Relaxed structures: CaAlAsO

In CaAlAsO, a fraction x of the Al atoms was replaced by Ga. Every composition used one cell of 16 atoms with 4 of these sites, and the atoms and the lattice relaxed.

CaAlAsO (P63mc), relaxed in HSE06:
{"group": "P6_3mc", "cell": {"a": 3.897, "c": 11.334}, "sites": [["Al", "2a", 0, 0, 0.2816], ["As", "2b", "1/3", "2/3", 0.1984], ["Ca", "2b", "1/3", "2/3", 0.5], ["O", "2a", 0, 0, 0.4359]]}

CaAlAsO (started in P63mc), relaxed in PBEsol:
{"group": "Cmc2_1", "cell": {"a": 3.882, "b": 6.721, "c": 11.216}, "sites": [["Al", "4a", 0, 0, 0.7812], ["As", "4a", 0, 0.3334, 0.1963], ["Ca", "4a", 0, 0.3333, 0.5001], ["O", "4a", 0, 0, 0.9382]]}

Ca4Al3GaAs4O4 (Cm), relaxed in PBEsol:
{"group": "Cm", "cell": {"a": 23.502, "b": 3.882, "c": 6.72, "beta": 106.61}, "sites": [["Al", "2a", 0.1085, 0.5, 0.6073], ["Al", "2a", 0.3591, 0, 0.3601], ["Al", "2a", 0.3596, 0.5, 0.8587], ["As", "2a", 0.1521, 0.5, 0.9825], ["As", "2a", 0.1521, 0, 0.4885], ["As", "2a", 0.4011, 0, 0.0683], ["As", "2a", 0.4016, 0.5, 0.5677], ["Ca", "2a", 0.0003, 0.5, 0.8352], ["Ca", "2a", 0.2502, 0.5, 0.4174], ["Ca", "2a", 0.2518, 0, 0.9182], ["Ca", "2a", 0.4994, 0.5, 0.3312], ["Ga", "2a", 0.1115, 0, 0.1124], ["O", "2a", 0.0283, 0, 0.0293], ["O", "2a", 0.0305, 0.5, 0.5291], ["O", "2a", 0.2808, 0, 0.2817], ["O", "2a", 0.2813, 0.5, 0.7806]]}

Ca4Al3GaAs4O4 (Cm), relaxed in r2SCAN:
{"group": "Cm", "cell": {"a": 23.638, "b": 3.898, "c": 6.748, "beta": 106.58}, "sites": [["Al", "2a", 0.1086, 0.5, 0.6075], ["Al", "2a", 0.3592, 0, 0.3601], ["Al", "2a", 0.3596, 0.5, 0.8588], ["As", "2a", 0.1514, 0, 0.4878], ["As", "2a", 0.1514, 0.5, 0.9817], ["As", "2a", 0.4002, 0, 0.0674], ["As", "2a", 0.4008, 0.5, 0.5669], ["Ca", "2a", 0.0001, 0.5, 0.8349], ["Ca", "2a", 0.25, 0.5, 0.4171], ["Ca", "2a", 0.2516, 0, 0.9179], ["Ca", "2a", 0.4992, 0.5, 0.331], ["Ga", "2a", 0.1116, 0, 0.1126], ["O", "2a", 0.0293, 0, 0.0303], ["O", "2a", 0.0315, 0.5, 0.5302], ["O", "2a", 0.2817, 0, 0.2826], ["O", "2a", 0.2822, 0.5, 0.7815]]}

Ca2AlGaAs2O2 (Cm), relaxed in PBEsol:
{"group": "Cm", "cell": {"a": 23.596, "b": 3.883, "c": 6.718, "beta": 106.54}, "sites": [["Al", "2a", 0.1082, 0.5, 0.6059], ["Al", "2a", 0.3587, 0.5, 0.859], ["As", "2a", 0.1513, 0.5, 0.9811], ["As", "2a", 0.1519, 0, 0.4889], ["As", "2a", 0.4014, 0, 0.0655], ["As", "2a", 0.4019, 0.5, 0.5709], ["Ca", "2a", 0.0023, 0.5, 0.8377], ["Ca", "2a", 0.2507, 0.5, 0.4163], ["Ca", "2a", 0.2513, 0, 0.9194], ["Ca", "2a", 0.4997, 0.5, 0.3311], ["Ga", "2a", 0.1117, 0, 0.1134], ["Ga", "2a", 0.3611, 0, 0.3611], ["O", "2a", 0.0287, 0, 0.0304], ["O", "2a", 0.0304, 0.5, 0.5281], ["O", "2a", 0.2781, 0, 0.278], ["O", "2a", 0.2809, 0.5, 0.7817]]}

Ca2AlGaAs2O2 (Cm), relaxed in r2SCAN:
{"group": "Cm", "cell": {"a": 23.732, "b": 3.898, "c": 6.746, "beta": 106.51}, "sites": [["Al", "2a", 0.1412, 0, 0.1416], ["Al", "2a", 0.3917, 0, 0.3896], ["As", "2a", 0.0989, 0, 0.7679], ["As", "2a", 0.0994, 0.5, 0.2635], ["As", "2a", 0.3489, 0.5, 0.1858], ["As", "2a", 0.3494, 0, 0.6792], ["Ca", "2a", 0.0005, 0, 0.3319], ["Ca", "2a", 0.249, 0.5, 0.417], ["Ca", "2a", 0.2496, 0, 0.9152], ["Ca", "2a", 0.498, 0, 0.8333], ["Ga", "2a", 0.1387, 0.5, 0.6386], ["Ga", "2a", 0.3882, 0.5, 0.8899], ["O", "2a", 0.2181, 0, 0.2189], ["O", "2a", 0.2209, 0.5, 0.7208], ["O", "2a", 0.4686, 0, 0.4664], ["O", "2a", 0.4704, 0.5, 0.9721]]}

Ca4AlGa3As4O4 (Cm), relaxed in PBEsol:
{"group": "Cm", "cell": {"a": 23.682, "b": 3.883, "c": 6.719, "beta": 106.48}, "sites": [["Al", "2a", 0.3584, 0.5, 0.8571], ["As", "2a", 0.1516, 0.5, 0.3189], ["As", "2a", 0.1521, 0, 0.8181], ["As", "2a", 0.4011, 0.5, 0.2315], ["As", "2a", 0.4012, 0, 0.7376], ["Ca", "2a", 0.0002, 0, 0.6674], ["Ca", "2a", 0.0019, 0.5, 0.1682], ["Ca", "2a", 0.2516, 0, 0.5833], ["Ca", "2a", 0.2527, 0.5, 0.0876], ["Ga", "2a", 0.1102, 0.5, 0.6112], ["Ga", "2a", 0.1108, 0, 0.11], ["Ga", "2a", 0.3614, 0, 0.3623], ["O", "2a", 0.0278, 0.5, 0.5287], ["O", "2a", 0.0284, 0, 0.0278], ["O", "2a", 0.2785, 0, 0.2795], ["O", "2a", 0.2808, 0.5, 0.7792]]}

Ca4AlGa3As4O4 (Cm), relaxed in r2SCAN:
{"group": "Cm", "cell": {"a": 23.822, "b": 3.898, "c": 6.747, "beta": 106.45}, "sites": [["Al", "2a", 0.1415, 0, 0.1428], ["As", "2a", 0.0996, 0, 0.7692], ["As", "2a", 0.0996, 0.5, 0.2632], ["As", "2a", 0.3486, 0.5, 0.1825], ["As", "2a", 0.3491, 0, 0.6818], ["Ca", "2a", 0.0001, 0, 0.3329], ["Ca", "2a", 0.2477, 0, 0.9127], ["Ca", "2a", 0.2486, 0.5, 0.417], ["Ca", "2a", 0.4985, 0, 0.8321], ["Ga", "2a", 0.1386, 0.5, 0.6376], ["Ga", "2a", 0.3891, 0.5, 0.8899], ["Ga", "2a", 0.3897, 0, 0.3888], ["O", "2a", 0.2183, 0, 0.2197], ["O", "2a", 0.2206, 0.5, 0.7196], ["O", "2a", 0.4707, 0.5, 0.9713], ["O", "2a", 0.4713, 0, 0.4704]]}

CaGaAsO (P63mc), relaxed in HSE06:
{"group": "P6_3mc", "cell": {"a": 3.901, "c": 11.55}, "sites": [["As", "2b", "1/3", "2/3", 0.1991], ["Ca", "2b", "1/3", "2/3", 0.4959], ["Ga", "2a", 0, 0, 0.2795], ["O", "2a", 0, 0, 0.4412]]}

CaGaAsO (started in P63mc), relaxed in PBEsol:
{"group": "Cmc2_1", "cell": {"a": 3.882, "b": 6.72, "c": 11.404}, "sites": [["As", "4a", 0, 0.1666, 0.6973], ["Ca", "4a", 0, 0.1667, 0.9956], ["Ga", "4a", 0, 0.5, 0.2792], ["O", "4a", 0, 0.4999, 0.4438]]}
